Sc3Ru2Au (Cmmm)

Sc3Ru2Au was derived from Sc3Ru2Ni (Cmmm) by replacing Ni by Au.

Method
r2SCAN: meta-GGA DFT (our DFT code), gave the structure
PBEsol: plane-wave DFT (our DFT code), relaxed for itself

Computing times, on virtual CPUs of a shared AMD EPYC server
Method | k-points | One run
r2SCAN (our DFT code) | 10×10×13 | 1.9 min on 1 CPU
PBEsol (our DFT code) | 10×10×13 | 64 s on 1 CPU
r2SCAN-L (VASP) | 10×10×13 | not given
r2SCAN+rVV10 (our DFT code) | 10×10×13 | 74 s on 1 CPU
HSE06 (our DFT code) | 8×8×11 | 57 s on 8 CPUs
One run is the wall time to compute the 6-atom cell from scratch, at fixed geometry with those k-points, plus any analysis of its bands, orbitals and charges, which differs between methods.

The plasma energy is the unscreened one, from the bands' slopes on the Fermi surface, which was sampled on a fine grid of its own, and not on the k-mesh. It is not the plasmon's energy, which is shifted by transitions between bands. Among metals that have been measured, Drude fits to optical data mostly come within 10% of such values for simple and noble metals. They are up to about 40% lower for transition metals and their compounds, and lower still for strongly correlated ones. The mean over directions is a root mean square. Spin-orbit coupling can matter with Au: in tests on metals with 5d elements, it lowered the plasma energy by 5% typically and 17% at most. The resistivity is only the part that phonons cause in a perfect, ordered crystal, by the Boltzmann equation with harmonic phonons and no thermal expansion. In tests, half of 74 compounds measured 1.1 to 2 times r2SCAN's value, or 1.2 to 2.1 times PBEsol's, in part from their defects. A quarter measured more, carbides often several times as much, and a few about a third less than was computed. Spin-orbit coupling is left out, and can matter with Au: in tests with Ta, W, Re, Ir and Pt, leaving it out put the resistivity 4 to 36% low. The mean over directions is the inverse of the mean conductivity, and is near a polycrystal's value.

Structure
The crystal is orthorhombic (Cmmm). Its primitive cell in JSON:
{"lattice_angstrom": [[2.2943, -6.7803, 0.0], [2.2943, 6.7803, 0.0], [0.0, 0.0, 3.303]], "species": ["Sc", "Sc", "Sc", "Au", "Ru", "Ru"], "fractional": [[0.0, 0.0, 0.0], [0.6748, 0.3252, 0.0], [0.3252, 0.6748, 0.0], [0.5, 0.5, 0.5], [0.8353, 0.1647, 0.5], [0.1647, 0.8353, 0.5]]}

Properties
Formation energy (eV/atom): r2SCAN gives −0.758, PBEsol gives −0.678
Volume per atom (Å³): r2SCAN gives 17.13, PBEsol gives 16.70
Resistivity from phonons at 300 K (mean over directions), in μΩ cm: r2SCAN gives 6.11, PBEsol gives 6.01
Drude plasma energy (mean over directions), in eV: r2SCAN gives 4.15, PBEsol gives 4.21

It has no band gap in r2SCAN, and the states at the Fermi level are mainly Sc d and Ru d. It has none in HSE06 either.

Stability
At 0 K, r2SCAN finds no imaginary vibration in a supercell of 216 atoms.